Relaxed structures: MoNi2

Biaxial strain was applied to MoNi2 in the (001) plane. Positive strain is tensile. The atoms and the rest of the lattice relaxed, so that the only stress is the imposed one.

MoNi2 (Immm), relaxed in WC (SIESTA):
{"group": "Immm", "cell": {"a": 2.591, "b": 3.613, "c": 7.618}, "sites": [["Mo", "2a", 0, 0, 0], ["Ni", "4i", 0, 0, 0.3305]]}

MoNi2 (Immm), -1.5% biaxial strain in the (001) plane, relaxed in r2SCAN (our DFT code):
{"group": "Immm", "cell": {"a": 2.557, "b": 3.58, "c": 7.732}, "sites": [["Mo", "2a", 0, 0, 0], ["Ni", "4i", 0, 0, 0.3298]]}

MoNi2 (Immm), -1.5% biaxial strain in the (001) plane, relaxed in PBEsol (our DFT code):
{"group": "Immm", "cell": {"a": 2.547, "b": 3.567, "c": 7.707}, "sites": [["Mo", "2a", 0, 0, 0], ["Ni", "4i", 0, 0, 0.3299]]}

MoNi2 (Immm), -1.5% biaxial strain in the (001) plane, relaxed in r2SCAN+rVV10 (our DFT code):
{"group": "Immm", "cell": {"a": 2.55, "b": 3.57, "c": 7.711}, "sites": [["Mo", "2a", 0, 0, 0], ["Ni", "4i", 0, 0, 0.3296]]}

MoNi2 (Immm), -1.5% biaxial strain in the (001) plane, relaxed in HSE06 (our DFT code):
{"group": "Immm", "cell": {"a": 2.558, "b": 3.552, "c": 7.7}, "sites": [["Mo", "2a", 0, 0, 0], ["Ni", "4i", 0, 0, 0.3303]]}

MoNi2 (Immm), -3% biaxial strain in the (001) plane, relaxed in r2SCAN (our DFT code):
{"group": "Immm", "cell": {"a": 2.518, "b": 3.526, "c": 7.848}, "sites": [["Mo", "2a", 0, 0, 0], ["Ni", "4i", 0, 0, 0.3286]]}

MoNi2 (Immm), -3% biaxial strain in the (001) plane, relaxed in PBEsol (our DFT code):
{"group": "Immm", "cell": {"a": 2.508, "b": 3.512, "c": 7.821}, "sites": [["Mo", "2a", 0, 0, 0], ["Ni", "4i", 0, 0, 0.3286]]}

MoNi2 (Immm), -3% biaxial strain in the (001) plane, relaxed in r2SCAN+rVV10 (our DFT code):
{"group": "Immm", "cell": {"a": 2.511, "b": 3.516, "c": 7.826}, "sites": [["Mo", "2a", 0, 0, 0], ["Ni", "4i", 0, 0, 0.3284]]}

MoNi2 (Immm), -3% biaxial strain in the (001) plane, relaxed in HSE06 (our DFT code):
{"group": "Immm", "cell": {"a": 2.519, "b": 3.498, "c": 7.806}, "sites": [["Mo", "2a", 0, 0, 0], ["Ni", "4i", 0, 0, 0.3297]]}

MoNi2 (Immm), -4.5% biaxial strain in the (001) plane, relaxed in r2SCAN (our DFT code):
{"group": "Immm", "cell": {"a": 2.48, "b": 3.471, "c": 7.991}, "sites": [["Mo", "2a", 0, 0, 0], ["Ni", "4i", 0, 0, 0.327]]}

MoNi2 (Immm), -4.5% biaxial strain in the (001) plane, relaxed in PBEsol (our DFT code):
{"group": "Immm", "cell": {"a": 2.47, "b": 3.458, "c": 7.964}, "sites": [["Mo", "2a", 0, 0, 0], ["Ni", "4i", 0, 0, 0.3269]]}

MoNi2 (Immm), -4.5% biaxial strain in the (001) plane, relaxed in r2SCAN-L (VASP):
{"group": "Immm", "cell": {"a": 2.496, "b": 3.487, "c": 8.049}, "sites": [["Mo", "2a", 0, 0, 0], ["Ni", "4i", 0, 0, 0.3267]]}

MoNi2 (Immm), -4.5% biaxial strain in the (001) plane, relaxed in r2SCAN+rVV10 (our DFT code):
{"group": "Immm", "cell": {"a": 2.472, "b": 3.461, "c": 7.97}, "sites": [["Mo", "2a", 0, 0, 0], ["Ni", "4i", 0, 0, 0.3268]]}

MoNi2 (Immm), -4.5% biaxial strain in the (001) plane, relaxed in HSE06 (our DFT code):
{"group": "Immm", "cell": {"a": 2.48, "b": 3.444, "c": 7.938}, "sites": [["Mo", "2a", 0, 0, 0], ["Ni", "4i", 0, 0, 0.3286]]}

MoNi2 (Immm), -4.5% biaxial strain in the (001) plane, relaxed in WC (SIESTA):
{"group": "Immm", "cell": {"a": 2.474, "b": 3.451, "c": 7.966}, "sites": [["Mo", "2a", 0, 0, 0], ["Ni", "4i", 0, 0, 0.3269]]}

MoNi2 (Immm), -4.5% biaxial strain in the (001) plane, other dimensions held, relaxed in r2SCAN (our DFT code):
{"group": "Immm", "cell": {"a": 2.48, "b": 3.471, "c": 7.638}, "sites": [["Mo", "2a", 0, 0, 0], ["Ni", "4i", 0, 0, 0.3284]]}

MoNi2 (Immm), -4.5% biaxial strain in the (001) plane, other dimensions held, relaxed in PBEsol (our DFT code):
{"group": "Immm", "cell": {"a": 2.47, "b": 3.458, "c": 7.613}, "sites": [["Mo", "2a", 0, 0, 0], ["Ni", "4i", 0, 0, 0.3285]]}

MoNi2 (Immm), -4.5% biaxial strain in the (001) plane, other dimensions held, relaxed in r2SCAN+rVV10 (our DFT code):
{"group": "Immm", "cell": {"a": 2.472, "b": 3.461, "c": 7.617}, "sites": [["Mo", "2a", 0, 0, 0], ["Ni", "4i", 0, 0, 0.3283]]}

MoNi2 (Immm), -4.5% biaxial strain in the (001) plane, other dimensions held, relaxed in HSE06 (our DFT code):
{"group": "Immm", "cell": {"a": 2.48, "b": 3.444, "c": 7.614}, "sites": [["Mo", "2a", 0, 0, 0], ["Ni", "4i", 0, 0, 0.3292]]}
